Tetragonal Nb2MoCo from first principles

The starting structure is a calculated one from the Alexandria database (agm001149745).

Structure relaxed by PBEsol in the program VASP. Also run on that structure: r2SCAN (VASP) and SCAN+rVV10 (VASP). Relaxed separately: the machine-learned potential SevenNet-l3i5.

Computing times, on virtual CPUs of a shared AMD EPYC server
Method | k-points | One run
PBEsol (VASP) | 12×12×6 | not given
r2SCAN (VASP) | 12×12×6 | not given
SCAN+rVV10 (VASP) | 12×12×6 | not given
SevenNet-l3i5 | n/a | under 1 s on 1 CPU
PBEsol+DMFT (w2dynamics) | 12×12×6 | 19 min on 8 CPUs
One run is the wall time to compute the 4-atom cell from scratch, at fixed geometry with those k-points, plus any analysis of its bands, orbitals and charges, which differs between methods. DMFT's k-points and times are for primitive cells, which can have fewer atoms, and one run covers its bands and all the iterations of its loop.

The Fermi velocity is from interpolated bands, which at times puts it 10 to 20% too low. SCAN+rVV10 is the meta-GGA SCAN with nonlocal correlation for dispersion forces. The density of states is a broadened average over interpolated bands, and can be 20% or more from the value at the Fermi level itself. The spins were started parallel, and another order may lie lower.

The crystal is tetragonal (P4/mmm). Its primitive cell in extended XYZ format, in Å:
4
Lattice="3.1584 0 0 0 3.1584 0 0 0 6.0429" pbc="T T T"
Co 1.579 1.579 3.021
Nb 0 0 1.551
Nb 0 0 4.492
Mo 1.579 1.579 0

At 0 K, SevenNet-l3i5 finds it unstable, with imaginary vibration in a supercell of 16 atoms (down to 42i cm⁻¹).

Property | PBEsol | SevenNet-l3i5 | r2SCAN | SCAN+rVV10
Formation energy (eV/atom) | −0.076 | −0.068 | n/a | n/a
Spin moment per atom (μB) | 0.00 | n/a | 0.34 | 0.35
Volume per atom (Å³) | 15.07 | 16.06 | n/a | n/a
Bulk modulus (GPa) | n/a | 205 | n/a | n/a
Density of states at E_F (states/eV per atom) | 0.93 | n/a | 0.54 | 0.52
Mean Fermi velocity (10⁵ m/s) | 3.0 | n/a | 4.1 | 4.4

It has no band gap in PBEsol, and the states at the Fermi level are mainly Co d and Nb d. PBEsol in the program GPAW has no result, as it didn't converge within the allowed steps. Dynamical mean-field theory (PBEsol+DMFT in w2dynamics; U = 7.3 eV and J = 0.88 eV on Co d; U = 3.2 eV and J = 0.53 eV on Mo d; U = 3 eV and J = 0.48 eV on Nb d) describes the paramagnet at 600 K. Such results depend on U and J. The paramagnet is a Fermi liquid. It has a mass enhancement of 1.6 and no large unscreened d moment.